Relaxed structures: Li2CuSbS4

Biaxial strain was applied to Li2CuSbS4 in the (001) plane. Positive strain is tensile. Indices refer to the conventional cell of the ordered crystal (Pc). The atoms and the rest of the lattice relaxed, so that the only stress is the imposed one.

Li2CuSbS4 (Pc), relaxed in r2SCAN (VASP):
{"group": "Pc", "cell": {"a": 6.373, "b": 6.694, "c": 10.104, "beta": 128.88}, "sites": [["Cu", "2a", 0.2537, 0.3269, 0.7507], ["Li", "2a", 0.7454, 0.3344, 0.2467], ["Li", "2a", 0.9978, 0.1566, 0.0018], ["S", "2a", 0.1393, 0.3485, 0.2562], ["S", "2a", 0.3712, 0.1635, 0.9901], ["S", "2a", 0.6074, 0.3281, 0.7462], ["S", "2a", 0.8812, 0.1872, 0.5085], ["Sb", "2a", 0.4997, 0.1717, 0.4997]]}

Li2CuSbS4 (Pc), relaxed in PBEsol (GPAW):
{"group": "Pc", "cell": {"a": 6.343, "b": 6.66, "c": 10.093, "beta": 128.75}, "sites": [["Cu", "2a", 0.2539, 0.3261, 0.7507], ["Li", "2a", 0.7439, 0.331, 0.2457], ["Li", "2a", 0.9979, 0.1584, 0.0029], ["S", "2a", 0.1397, 0.3515, 0.2565], ["S", "2a", 0.3691, 0.1648, 0.9878], ["S", "2a", 0.607, 0.3296, 0.7469], ["S", "2a", 0.8843, 0.1887, 0.5095], ["Sb", "2a", 0.4999, 0.1728, 0.5001]]}

Li2CuSbS4 (Pc), -2% biaxial strain in the (001) plane, relaxed in r2SCAN (VASP):
{"group": "Pc", "cell": {"a": 6.245, "b": 6.559, "c": 10.169, "beta": 127.81}, "sites": [["Cu", "2a", 0.2496, 0.3278, 0.7491], ["Li", "2a", 0.7435, 0.3305, 0.2486], ["Li", "2a", 0.9979, 0.1637, 0.0031], ["S", "2a", 0.1388, 0.3428, 0.2583], ["S", "2a", 0.3726, 0.1736, 0.9895], ["S", "2a", 0.6074, 0.3252, 0.7433], ["S", "2a", 0.8869, 0.1885, 0.5087], ["Sb", "2a", 0.499, 0.1689, 0.4995]]}

Li2CuSbS4 (Pc), -2% biaxial strain in the (001) plane, relaxed in PBEsol (GPAW):
{"group": "Pc", "cell": {"a": 6.216, "b": 6.526, "c": 10.168, "beta": 127.64}, "sites": [["Cu", "2a", 0.2515, 0.3275, 0.7497], ["Li", "2a", 0.7391, 0.3275, 0.2467], ["Li", "2a", 0.9966, 0.162, 0.0033], ["S", "2a", 0.1394, 0.3447, 0.2588], ["S", "2a", 0.3707, 0.1751, 0.9872], ["S", "2a", 0.6084, 0.3255, 0.7444], ["S", "2a", 0.8905, 0.1926, 0.51], ["Sb", "2a", 0.4995, 0.1698, 0.4999]]}

Li2CuSbS4 (Pc), -1% biaxial strain in the (001) plane, relaxed in r2SCAN (VASP):
{"group": "Pc", "cell": {"a": 6.309, "b": 6.625, "c": 10.131, "beta": 128.36}, "sites": [["Cu", "2a", 0.2523, 0.3267, 0.7497], ["Li", "2a", 0.743, 0.3288, 0.2463], ["Li", "2a", 0.9978, 0.1628, 0.0026], ["S", "2a", 0.1393, 0.347, 0.258], ["S", "2a", 0.3707, 0.167, 0.9892], ["S", "2a", 0.6082, 0.3292, 0.7451], ["S", "2a", 0.8844, 0.1863, 0.5088], ["Sb", "2a", 0.5, 0.1715, 0.5002]]}

Li2CuSbS4 (Pc), -1% biaxial strain in the (001) plane, relaxed in PBEsol (GPAW):
{"group": "Pc", "cell": {"a": 6.28, "b": 6.593, "c": 10.128, "beta": 128.2}, "sites": [["Cu", "2a", 0.2528, 0.3267, 0.7502], ["Li", "2a", 0.7417, 0.3292, 0.2462], ["Li", "2a", 0.9972, 0.1602, 0.0031], ["S", "2a", 0.1395, 0.3483, 0.2576], ["S", "2a", 0.3697, 0.1697, 0.9875], ["S", "2a", 0.6077, 0.3278, 0.7456], ["S", "2a", 0.8874, 0.1904, 0.5097], ["Sb", "2a", 0.4997, 0.1714, 0.5]]}

Li2CuSbS4 (Pc), +1% biaxial strain in the (001) plane, relaxed in r2SCAN (VASP):
{"group": "Pc", "cell": {"a": 6.437, "b": 6.759, "c": 10.094, "beta": 129.41}, "sites": [["Cu", "2a", 0.2549, 0.327, 0.7506], ["Li", "2a", 0.7457, 0.3346, 0.2466], ["Li", "2a", 0.9988, 0.1569, 0.002], ["S", "2a", 0.1395, 0.3513, 0.2558], ["S", "2a", 0.3707, 0.1592, 0.9896], ["S", "2a", 0.607, 0.3297, 0.7469], ["S", "2a", 0.8789, 0.185, 0.5087], ["Sb", "2a", 0.5002, 0.1728, 0.4998]]}

Li2CuSbS4 (Pc), +1% biaxial strain in the (001) plane, relaxed in PBEsol (GPAW):
{"group": "Pc", "cell": {"a": 6.407, "b": 6.726, "c": 10.066, "beta": 129.28}, "sites": [["Cu", "2a", 0.2548, 0.3256, 0.751], ["Li", "2a", 0.7457, 0.3328, 0.2452], ["Li", "2a", 0.9987, 0.1566, 0.0028], ["S", "2a", 0.14, 0.3543, 0.2554], ["S", "2a", 0.3688, 0.1603, 0.988], ["S", "2a", 0.6063, 0.3308, 0.748], ["S", "2a", 0.8813, 0.1873, 0.5094], ["Sb", "2a", 0.5001, 0.174, 0.5002]]}

Li2CuSbS4 (Pc), +2% biaxial strain in the (001) plane, relaxed in r2SCAN (VASP):
{"group": "Pc", "cell": {"a": 6.5, "b": 6.826, "c": 10.089, "beta": 129.92}, "sites": [["Cu", "2a", 0.2554, 0.3272, 0.7504], ["Li", "2a", 0.0007, 0.1552, 0.0032], ["Li", "2a", 0.7462, 0.3348, 0.2459], ["S", "2a", 0.14, 0.3536, 0.2551], ["S", "2a", 0.37, 0.155, 0.9889], ["S", "2a", 0.6069, 0.3305, 0.7479], ["S", "2a", 0.8761, 0.1841, 0.5086], ["Sb", "2a", 0.5004, 0.174, 0.5]]}

Li2CuSbS4 (Pc), +2% biaxial strain in the (001) plane, relaxed in PBEsol (GPAW):
{"group": "Pc", "cell": {"a": 6.47, "b": 6.793, "c": 10.044, "beta": 129.79}, "sites": [["Cu", "2a", 0.2557, 0.3253, 0.7514], ["Li", "2a", 0.7471, 0.3346, 0.2448], ["Li", "2a", 0.9994, 0.1548, 0.0027], ["S", "2a", 0.1404, 0.3568, 0.2544], ["S", "2a", 0.3687, 0.1561, 0.9881], ["S", "2a", 0.6055, 0.3316, 0.749], ["S", "2a", 0.8786, 0.1862, 0.5094], ["Sb", "2a", 0.5002, 0.1751, 0.5002]]}

Li2CuSbS4 (Pc), +2% biaxial strain in the (001) plane, other dimensions held, relaxed in r2SCAN (VASP):
{"group": "Pc", "cell": {"a": 6.5, "b": 6.826, "c": 10.188, "beta": 129.44}, "sites": [["Cu", "2a", 0.2551, 0.3267, 0.751], ["Li", "2a", 0.7451, 0.3339, 0.2465], ["Li", "2a", 0.9981, 0.1561, 0.0015], ["S", "2a", 0.1433, 0.3524, 0.2574], ["S", "2a", 0.3715, 0.1562, 0.9883], ["S", "2a", 0.604, 0.3288, 0.745], ["S", "2a", 0.8782, 0.1864, 0.5103], ["Sb", "2a", 0.5004, 0.1741, 0.4999]]}

Li2CuSbS4 (Pc), +2% biaxial strain in the (001) plane, other dimensions held, relaxed in PBEsol (GPAW):
{"group": "Pc", "cell": {"a": 6.47, "b": 6.793, "c": 10.172, "beta": 129.31}, "sites": [["Cu", "2a", 0.2545, 0.3251, 0.7511], ["Li", "2a", 0.7454, 0.3336, 0.2456], ["Li", "2a", 0.999, 0.156, 0.0028], ["S", "2a", 0.1439, 0.3556, 0.2572], ["S", "2a", 0.37, 0.1578, 0.9865], ["S", "2a", 0.6025, 0.3288, 0.7459], ["S", "2a", 0.8805, 0.1888, 0.5109], ["Sb", "2a", 0.5, 0.175, 0.5]]}
